Relaxed structures: Cs2NaCoF6

A uniaxial stress strained Cs2NaCoF6 along [111]. Positive strain is tensile. The atoms and the rest of the lattice relaxed, so that the only stress is the imposed one.

Cs2NaCoF6 (Fm-3m), -0.5% uniaxial strain along [111], spin-polarized, relaxed in PBEsol (GPAW):
{"group": "R-3m", "cell": {"a": 6.126, "c": 14.912}, "sites": [["Co", "3a", 0, 0, 0], ["Cs", "6c", 0, 0, 0.2501], ["F", "18h", 0.0334, 0.5167, 0.7418], ["Na", "3b", 0, 0, 0.5]]}

Cs2NaCoF6 (Fm-3m), -1% uniaxial strain along [111], spin-polarized, relaxed in PBEsol (GPAW):
{"group": "R-3m", "cell": {"a": 6.135, "c": 14.837}, "sites": [["Co", "3a", 0, 0, 0], ["Cs", "6c", 0, 0, 0.2503], ["F", "18h", 0.0335, 0.5168, 0.742], ["Na", "3b", 0, 0, 0.5]]}

Cs2NaCoF6 (Fm-3m), -1.5% uniaxial strain along [111], spin-polarized, relaxed in PBEsol (GPAW):
{"group": "R-3m", "cell": {"a": 6.143, "c": 14.762}, "sites": [["Co", "3a", 0, 0, 0], ["Cs", "6c", 0, 0, 0.2505], ["F", "18h", 0.0337, 0.5169, 0.7422], ["Na", "3b", 0, 0, 0.5]]}

Cs2NaCoF6 (Fm-3m), -1.5% uniaxial strain along [111], other dimensions held, spin-polarized, relaxed in PBEsol (GPAW):
{"group": "R-3m", "cell": {"a": 6.118, "c": 14.762}, "sites": [["Co", "3a", 0, 0, 0], ["Cs", "6c", 0, 0, 0.2503], ["F", "18h", 0.0329, 0.5165, 0.7422], ["Na", "3b", 0, 0, 0.5]]}
